Computed properties of CuHg2GaS4 (Aem2)

CuHg2GaS4 was derived from CuHg2GaS4 (I-4) by rearranging the Cu and Hg atoms into a pattern of space group Aem2.

Structure relaxed by r2SCAN in the program VASP. Also run on that structure: the hybrid HSE06 (VASP). Relaxed separately: PBEsol (VASP).

Computing times, on virtual CPUs of a shared Intel Xeon server
Method | k-points | One run
r2SCAN (VASP) | 4×4×3 | not given
r2SCAN (GPAW) | 4×4×3 | 19 min on 8 CPUs
PBEsol (VASP) | 4×4×3 | not given
HSE06 (VASP) | 2×2×2 | not given
One run is the wall time to compute the 16-atom cell from scratch, at fixed geometry with those k-points, plus any analysis of its bands, orbitals and charges, which differs between methods.

Spin-orbit coupling is left out of the properties listed below, though the crystal holds Hg. The formation energy's elemental references include the S8 molecule.

The crystal is orthorhombic (Aem2). Its primitive cell in POSCAR format:
CuHg2GaS4
1.0
-2.8098 -2.8098 -5.4914
-2.8098 -2.8098 5.4914
-5.7078 5.7078 0
S Cu Hg Ga
8 2 4 2
Direct
0.6002 0.3568 0.2469
0.1002 0.8568 0.7962
0.1385 0.3615 0.9945
0.6088 0.8912 0.5042
0.6432 0.3998 0.7962
0.1432 0.8998 0.2469
0.6385 0.8615 0.0486
0.1088 0.3912 0.5389
0.9933 0.0067 0.0216
0.4933 0.5067 0.0216
0.5133 0.4867 0.5216
0.0133 0.9867 0.5216
0.5023 0.9977 0.7964
0.0023 0.4977 0.2467
0.5004 0.9996 0.26
0.0004 0.4996 0.7832

Ga has 4 S at 2.28 to 2.30 Å; Cu has 4 S at 2.31 Å; Hg has 4 S at 2.52 to 2.63 Å.

At 0 K, the machine-learned potential SevenNet-l3i5 finds no imaginary vibration in a supercell of 64 atoms. In r2SCAN another ordering, of space group C2, lies 8 meV/atom lower.

Property | r2SCAN | HSE06 | PBEsol
Band gap (eV) | 0.00 | 0.82 | 0.00
Formation energy (eV/atom) | −0.448 | n/a | −0.384
Volume per atom (Å³) | 22.02 | n/a | 21.55

It has no band gap in r2SCAN.